Computed properties of LaScHfPt2 (I-4m2)

The starting structure is a calculated one from the Alexandria database (agm005018111).

Our DFT code relaxed the cell in r2SCAN, with our DFT code's soft PAW datasets, plane waves to 500 eV, Gaussian smearing of 0.1 eV. A copy was also relaxed with PBEsol (our DFT code), the machine-learned potential PET-OMat-S and the hybrid HSE06 (our DFT code).

Computing times, on virtual CPUs of a shared AMD EPYC server
Method | k-points | One run
r2SCAN (our DFT code) | 8×8×8 | 65 s on 1 CPU
r2SCAN (VASP) | 8×8×8 | not given
PBEsol (our DFT code) | 8×8×8 | 42 s on 1 CPU
r2SCAN+SOC (our DFT code) | 8×8×8 | 2.3 min on 1 CPU
HSE06 (our DFT code) | 8×8×8 | 79 s on 8 CPUs
PET-OMat-S | n/a | under 1 s on 1 CPU
One run is the wall time to compute the 5-atom cell from scratch, at fixed geometry with those k-points, plus any analysis of its bands, orbitals and charges, which differs between methods.

HSE06 tends to make a metal's bands too wide and its moments too large, so a GGA is often nearer to measurement. The density of states is a broadened average over interpolated bands, and can be 20% or more from the value at the Fermi level itself.

Method | Formation energy (eV/atom) | Bulk modulus (GPa) | Density of states within 0.4 eV of E_F (states/eV per atom) | Shear modulus (GPa)
r2SCAN | −1.066 | n/a | 0.82 | n/a
PBEsol | −0.941 | 117 | 0.82 | 30
PET-OMat-S | −0.982 | 103 | n/a | 24
HSE06 | −1.086 | 113 | 0.71 | 28

At 0 K, PBEsol finds no imaginary vibration at the zone centre.

The crystal is tetragonal, I-4m2 (No. 119), with a = 4.571 Å, c = 10.954 Å. Its sites are Sc 2d (1/2, 0, 1/4); La 2a (0, 0, 0); Hf 2c (0, 1/2, 1/4); Pt 4e (0, 0, 0.3786).